Relaxed structures: V2W2CN3

In V2W2CN3, one N atom in 9 (next to 4 V and 2 W) was replaced by O or P. All runs used one cell of 24 atoms, in which the atoms and the lattice relaxed.

V2W2CN3 (Fmm2), relaxed in HSE06:
{"group": "Fmm2", "cell": {"a": 5.453, "b": 5.624, "c": 9.68}, "sites": [["C", "4a", 0, 0, 0.3381], ["N", "4a", 0, 0, 0.8355], ["N", "8c", 0, 0.2474, 0.5804], ["V", "8d", 0.249, 0, 0.5008], ["W", "8b", 0.25, 0.25, 0.2486]]}

V2W2CN3 (Fmm2), relaxed in HSEsol:
{"group": "Fmm2", "cell": {"a": 5.425, "b": 5.591, "c": 9.625}, "sites": [["C", "4a", 0, 0, 0.3384], ["N", "4a", 0, 0, 0.8359], ["N", "8c", 0, 0.2474, 0.58], ["V", "8d", 0.2493, 0, 0.5008], ["W", "8b", 0.25, 0.25, 0.2486]]}

O substituting for N (next to 4 V and 2 W) in V2W2CN3 (Fmm2), 1 in 9, relaxed in r2SCAN:
24
Lattice="-2.8281 0 4.8705 -2.8275 0 -4.8701 2.8278 -8.2607 -0.0002" pbc="T T T"
N 0.003 -8.259 -3.268
W -1.415 -6.882 -2.419
W -1.412 -4.145 -2.439
W -1.412 -1.362 -2.439
N -1.399 -8.257 -0.784
N -1.428 -5.499 -0.787
N 1.429 -5.511 -0.785
O -1.402 -2.754 -0.786
N -1.428 -0.008 -0.787
V -2.828 -6.881 -0.009
V 0 -6.887 -0.009
V -2.853 -4.157 0.001
V 0.025 -4.147 0.001
V -2.853 -1.35 0.001
V 0.025 -1.36 0.001
C -0.003 -8.259 1.58
C -2.831 -5.509 1.581
N 0.003 -5.509 1.602
N -2.83 -2.754 1.605
C 0.003 -2.754 1.581
W -1.414 -4.13 2.447
W -1.414 -1.377 2.447
W -1.415 -6.885 2.451
N -1.43 -2.754 4.084

O substituting for N (next to 4 V and 2 W) in V2W2CN3 (Fmm2), 1 in 9, relaxed in PBEsol:
24
Lattice="-2.8133 0 4.8449 -2.8124 0 -4.8443 2.8128 -8.2254 -0.0003" pbc="T T T"
N 0.003 -8.224 -3.256
W -1.408 -6.854 -2.406
W -1.404 -4.126 -2.423
W -1.404 -1.357 -2.423
N -1.392 -8.222 -0.774
N -1.421 -5.476 -0.777
N 1.421 -5.487 -0.774
N -4.235 -2.742 -0.775
O -1.391 -2.742 -0.775
N -1.421 -0.008 -0.777
V -2.813 -6.855 -0.01
V 0 -6.854 -0.01
V -2.835 -4.135 -0.002
V 0.022 -4.131 -0.003
V 0.022 -1.353 -0.003
V -2.835 -1.349 -0.002
C -0.004 -8.223 1.568
C -2.817 -5.486 1.568
N 0.002 -5.485 1.588
N -2.815 -2.742 1.59
C 0.004 -2.742 1.569
W -1.408 -6.855 2.438
W -1.406 -4.113 2.435
W -1.406 -1.371 2.435

O substituting for N (next to 4 V and 2 W) in V2W2CN3 (Fmm2), 1 in 9, relaxed in HSE06:
24
Lattice="-2.8143 0 4.8414 -2.8142 0 -4.8413 2.8142 -8.2056 0" pbc="T T T"
N 0.002 -8.204 -3.251
W -1.409 -6.835 -2.405
W -1.405 -4.116 -2.425
W -1.405 -1.354 -2.425
N -1.391 -8.201 -0.779
N -1.422 -5.468 -0.779
N 1.423 -5.475 -0.779
O -1.394 -2.735 -0.782
N -1.422 -0.003 -0.779
V -2.814 -6.834 -0.01
V 0 -6.842 -0.01
V -2.846 -4.129 0.007
V 0.032 -4.12 0.006
V 0.032 -1.351 0.006
V -2.846 -1.341 0.007
C -0.003 -8.203 1.566
C -2.818 -5.473 1.566
N 0.002 -5.472 1.591
N -2.815 -2.735 1.593
C 0.003 -2.735 1.567
W -1.409 -6.841 2.436
W -1.406 -4.103 2.43
W -1.406 -1.367 2.43
N -1.423 -2.735 4.06

O substituting for N (next to 4 V and 2 W) in V2W2CN3 (Fmm2), 1 in 9, relaxed in HSEsol:
24
Lattice="-2.7972 0 4.8133 -2.7967 0 -4.813 2.797 -8.1618 -0.0001" pbc="T T T"
N 0.002 -8.16 -3.235
W -1.4 -6.799 -2.391
W -1.396 -4.094 -2.409
W -1.396 -1.347 -2.409
N -1.383 -8.158 -0.77
N -1.414 -5.438 -0.771
N 1.414 -5.445 -0.77
N -4.212 -2.721 -0.772
O -1.384 -2.721 -0.773
N -1.414 -0.003 -0.771
V -2.797 -6.799 -0.01
V 0 -6.804 -0.01
V -2.824 -4.104 0.004
V 0.028 -4.098 0.003
V -2.824 -1.337 0.004
V 0.028 -1.343 0.003
C -0.004 -8.16 1.554
C -2.801 -5.443 1.554
N 0.002 -5.442 1.578
N -2.798 -2.721 1.58
C 0.003 -2.721 1.555
W -1.401 -6.804 2.422
W -1.398 -4.081 2.417
W -1.398 -1.36 2.417

P substituting for N (next to 4 V and 2 W) in V2W2CN3 (Fmm2), 1 in 9, relaxed in r2SCAN:
24
Lattice="-2.8678 0 4.9293 -2.8625 0 -4.9262 2.8652 -8.3408 -0.0016" pbc="T T T"
N -0.005 -8.318 -3.3
W -1.429 -6.956 -2.456
W -1.432 -4.205 -2.503
W -1.432 -1.356 -2.503
N -1.416 -8.322 -0.823
N 1.419 -8.289 -0.818
N -1.446 -5.613 -0.816
N -4.312 -2.78 -0.792
P -1.427 -2.78 -0.673
V 0.001 -6.956 -0.021
V -2.864 -6.945 -0.02
V -2.947 -4.25 0.018
V 0.084 -4.243 0.019
V -2.947 -1.311 0.018
V 0.084 -1.318 0.019
C 0.009 -8.314 1.607
C -2.857 -5.587 1.608
N -0.007 -5.584 1.628
N -2.896 -2.78 1.634
C 0.02 -2.78 1.601
W -1.432 -6.945 2.472
W -1.436 -4.171 2.471
W -1.436 -1.39 2.471
N -1.419 -5.579 4.104

P substituting for N (next to 4 V and 2 W) in V2W2CN3 (Fmm2), 1 in 9, relaxed in PBEsol:
24
Lattice="-2.8529 0 4.8997 -2.8471 0 -4.8963 2.85 -8.3084 -0.0017" pbc="T T T"
N -0.005 -8.284 -3.285
W -1.424 -4.19 -2.491
W -1.424 -1.349 -2.491
W -1.421 -6.928 -2.44
N -1.409 -8.287 -0.812
N 1.413 -8.261 -0.806
N -1.437 -5.587 -0.805
N -4.288 -2.769 -0.783
P -1.417 -2.769 -0.663
V -2.849 -6.92 -0.02
V 0.001 -6.927 -0.021
V -2.933 -4.232 0.019
V 0.085 -4.233 0.019
V -2.933 -1.307 0.019
V 0.085 -1.306 0.019
C 0.009 -8.281 1.594
C -2.841 -5.566 1.596
N -0.008 -5.563 1.613
N -2.88 -2.769 1.617
C 0.018 -2.769 1.585
W -1.424 -6.919 2.458
W -1.428 -4.154 2.455
W -1.428 -1.385 2.455
N -1.412 -5.56 4.086

P substituting for N (next to 4 V and 2 W) in V2W2CN3 (Fmm2), 1 in 9, relaxed in HSE06:
24
Lattice="-2.85 0 4.8972 -2.8435 0 -4.8934 2.8467 -8.2926 -0.0019" pbc="T T T"
N -0.004 -8.269 -3.279
W -1.422 -4.178 -2.482
W -1.422 -1.35 -2.482
W -1.42 -6.916 -2.44
N -1.406 -8.269 -0.816
N 1.41 -8.25 -0.808
N -1.437 -5.571 -0.806
N -4.286 -2.764 -0.779
P -1.417 -2.764 -0.657
V -2.846 -6.904 -0.018
V 0.001 -6.917 -0.02
V -2.924 -4.228 0.014
V 0.081 -4.218 0.014
V -2.924 -1.301 0.014
V 0.081 -1.31 0.014
C 0.007 -8.265 1.592
C -2.839 -5.556 1.594
N -0.008 -5.552 1.616
N -2.88 -2.764 1.62
C 0.023 -2.764 1.581
W -1.423 -6.905 2.455
W -1.426 -4.148 2.455
W -1.426 -1.38 2.455
N -1.409 -5.552 4.079

P substituting for N (next to 4 V and 2 W) in V2W2CN3 (Fmm2), 1 in 9, relaxed in HSEsol:
24
Lattice="-2.8337 0 4.8679 -2.8275 0 -4.8643 2.8306 -8.249 -0.0018" pbc="T T T"
N -0.005 -8.225 -3.263
W -1.415 -4.156 -2.467
W -1.415 -1.343 -2.467
W -1.412 -6.879 -2.426
N -1.398 -8.225 -0.808
N 1.402 -8.208 -0.8
N -1.429 -5.54 -0.798
N -4.26 -2.75 -0.772
P -1.407 -2.75 -0.65
V -2.83 -6.869 -0.017
V 0.001 -6.88 -0.019
V -2.907 -4.204 0.013
V 0.081 -4.199 0.013
V -2.907 -1.295 0.013
V 0.081 -1.3 0.013
C 0.007 -8.222 1.58
C -2.823 -5.526 1.582
N -0.008 -5.523 1.604
N -2.864 -2.75 1.606
C 0.022 -2.75 1.568
W -1.415 -6.869 2.44
W -1.418 -4.126 2.441
W -1.418 -1.373 2.441
N -1.401 -5.523 4.058
